Relaxed structures: Ti5Pt4Pd

One point defect at a time was put into Ti5Pt4Pd: Ti vacancy (site 2 of 3); Pd-on-Pt antisite (site 1 of 2). The perfect cell has 40 atoms. Its lattice was held, and the atoms relaxed.

Ti5Pt4Pd (P4/mmm), relaxed in PBEsol:
{"group": "P4/mmm", "cell": {"a": 2.783, "c": 19.315}, "sites": [["Pd", "1d", 0.5, 0.5, 0.5], ["Pt", "2h", 0.5, 0.5, 0.0999], ["Pt", "2h", 0.5, 0.5, 0.3003], ["Ti", "1a", 0, 0, 0], ["Ti", "2g", 0, 0, 0.2001], ["Ti", "2g", 0, 0, 0.3996]]}

A neutral Ti vacancy (site 2 of 3) in Ti5Pt4Pd (P4/mmm), 40-atom cell, relaxed in r2SCAN:
{"group": "I4mm", "cell": {"a": 5.611, "c": 38.78}, "sites": [["Pd", "8c", 0.2491, 0.2491, 0.749], ["Pt", "8c", 0.2469, 0.2469, 0.0517], ["Pt", "8c", 0.2471, 0.2471, 0.1482], ["Pt", "8c", 0.2494, 0.2494, 0.4511], ["Pt", "8c", 0.2499, 0.2499, 0.35], ["Ti", "2a", 0, 0, 0.001], ["Ti", "2a", 0, 0, 0.1986], ["Ti", "2a", 0, 0, 0.2999], ["Ti", "2a", 0, 0, 0.4004], ["Ti", "2a", 0, 0, 0.503], ["Ti", "2a", 0, 0, 0.6], ["Ti", "2a", 0, 0, 0.6962], ["Ti", "2a", 0, 0, 0.8002], ["Ti", "2a", 0, 0, 0.9007], ["Ti", "4b", 0, 0.5, 0.0008], ["Ti", "4b", 0, 0.5, 0.0999], ["Ti", "4b", 0, 0.5, 0.1988], ["Ti", "4b", 0, 0.5, 0.2997], ["Ti", "4b", 0, 0.5, 0.4007]]}

A neutral Ti vacancy (site 2 of 3) in Ti5Pt4Pd (P4/mmm), 40-atom cell, relaxed in PBEsol:
{"group": "I4mm", "cell": {"a": 5.565, "c": 38.63}, "sites": [["Pd", "8c", 0.2492, 0.2492, 0.749], ["Pt", "8c", 0.2468, 0.2468, 0.0517], ["Pt", "8c", 0.247, 0.247, 0.1483], ["Pt", "8c", 0.2494, 0.2494, 0.4511], ["Pt", "8c", 0.25, 0.25, 0.3499], ["Ti", "2a", 0, 0, 0.0009], ["Ti", "2a", 0, 0, 0.1989], ["Ti", "2a", 0, 0, 0.2997], ["Ti", "2a", 0, 0, 0.4004], ["Ti", "2a", 0, 0, 0.503], ["Ti", "2a", 0, 0, 0.6], ["Ti", "2a", 0, 0, 0.6965], ["Ti", "2a", 0, 0, 0.8], ["Ti", "2a", 0, 0, 0.9006], ["Ti", "4b", 0, 0.5, 0.0008], ["Ti", "4b", 0, 0.5, 0.1], ["Ti", "4b", 0, 0.5, 0.1989], ["Ti", "4b", 0, 0.5, 0.2996], ["Ti", "4b", 0, 0.5, 0.4006]]}

A neutral Pd-on-Pt antisite (site 1 of 2) in Ti5Pt4Pd (P4/mmm), 40-atom cell, relaxed in r2SCAN:
{"group": "I4mm", "cell": {"a": 5.611, "c": 38.78}, "sites": [["Pd", "2a", 0, 0, 0.3], ["Pd", "2a", 0, 0, 0.5001], ["Pd", "2a", 0, 0, 0], ["Pd", "4b", 0, 0.5, 0.5], ["Pt", "2a", 0, 0, 0.0998], ["Pt", "2a", 0, 0, 0.2008], ["Pt", "2a", 0, 0, 0.3995], ["Pt", "2a", 0, 0, 0.5999], ["Pt", "2a", 0, 0, 0.7001], ["Pt", "2a", 0, 0, 0.8], ["Pt", "2a", 0, 0, 0.9002], ["Pt", "4b", 0, 0.5, 0.0999], ["Pt", "4b", 0, 0.5, 0.1999], ["Pt", "4b", 0, 0.5, 0.2998], ["Pt", "4b", 0, 0.5, 0.4003], ["Ti", "8c", 0.2488, 0.2488, 0.8501], ["Ti", "8c", 0.249, 0.249, 0.75], ["Ti", "8c", 0.2496, 0.2496, 0.15], ["Ti", "8c", 0.2496, 0.2496, 0.4496], ["Ti", "8c", 0.25, 0.25, 0.5503]]}

A neutral Pd-on-Pt antisite (site 1 of 2) in Ti5Pt4Pd (P4/mmm), 40-atom cell, relaxed in PBEsol:
{"group": "I4mm", "cell": {"a": 5.565, "c": 38.63}, "sites": [["Pd", "2a", 0, 0, 0.3], ["Pd", "2a", 0, 0, 0.5001], ["Pd", "2a", 0, 0, 0], ["Pd", "4b", 0, 0.5, 0.5], ["Pt", "2a", 0, 0, 0.0998], ["Pt", "2a", 0, 0, 0.2005], ["Pt", "2a", 0, 0, 0.3997], ["Pt", "2a", 0, 0, 0.5999], ["Pt", "2a", 0, 0, 0.7001], ["Pt", "2a", 0, 0, 0.8], ["Pt", "2a", 0, 0, 0.9002], ["Pt", "4b", 0, 0.5, 0.0998], ["Pt", "4b", 0, 0.5, 0.1999], ["Pt", "4b", 0, 0.5, 0.2999], ["Pt", "4b", 0, 0.5, 0.4003], ["Ti", "8c", 0.249, 0.249, 0.8501], ["Ti", "8c", 0.2492, 0.2492, 0.75], ["Ti", "8c", 0.2497, 0.2497, 0.15], ["Ti", "8c", 0.2497, 0.2497, 0.4498], ["Ti", "8c", 0.25, 0.25, 0.5502]]}
